Crystal record: Ba3HfZr2P6 (C2/m)

Ba3HfZr2P6 was derived from BaZrP2 (R-3m) by replacing 33.3% of the Zr by Hf in an ordered pattern.

Structure relaxed by r2SCAN in our DFT code. Relaxed separately: the hybrid HSE06 (our DFT code), PBEsol (our DFT code) and the machine-learned potential PET-OMat-S.

Computing times, on virtual CPUs of a shared AMD EPYC server
Method | k-points | One run
r2SCAN (our DFT code) | 5×5×4 | 77 s on 1 CPU
PBEsol (our DFT code) | 5×5×4 | 54 s on 1 CPU
TPSS (Quantum ESPRESSO) | 5×5×4 | not given
HSE06 (our DFT code) | 5×5×4 | 71 s on 6 CPUs
PET-OMat-S | n/a | under 1 s on 1 CPU
One run is the wall time to compute the 12-atom cell from scratch, at fixed geometry with those k-points, plus any analysis of its bands, orbitals and charges, which differs between methods.

The formation energy's elemental references include orthorhombic P. HSE06 tends to make a metal's bands too wide and its moments too large, so a GGA is often nearer to measurement. The density of states is a broadened average over interpolated bands, and can be 20% or more from the value at the Fermi level itself.

data_Ba3HfZr2P6
_symmetry_space_group_name_H-M 'C2/m'
_symmetry_Int_Tables_number 12
_cell_length_a 6.897
_cell_length_b 11.951
_cell_length_c 7.595
_cell_angle_alpha 90
_cell_angle_beta 107.64
_cell_angle_gamma 90
loop_
_atom_site_label
_atom_site_fract_x
_atom_site_fract_y
_atom_site_fract_z
P1 0.2692 0.1655 0.3039
P2 0.2347 0 0.6966
Hf1 0 0.5 0.5
Zr1 0 0.1665 0.5
Ba1 0 0 0
Ba2 0 0.3326 0

Property | r2SCAN | HSE06 | PBEsol | PET-OMat-S
Formation energy (eV/atom) | −1.350 | −1.297 | −1.188 | −1.135
Volume per atom (Å³) | 24.86 | 24.63 | 23.74 | 24.98
Bulk modulus (GPa) | 76 | n/a | 77 | 73
Density of states within 0.4 eV of E_F (states/eV per atom) | 0.16 | 0.10 | 0.23 | n/a
Shear modulus (GPa) | 48 | n/a | 45 | 44
Debye temperature from elasticity (K) | 338 | n/a | 326 | 325

It has no band gap in r2SCAN, and the states at the Fermi level are mainly P p and Zr d. It has none in HSE06 either.

At 0 K, PBEsol finds no imaginary vibration at the zone centre.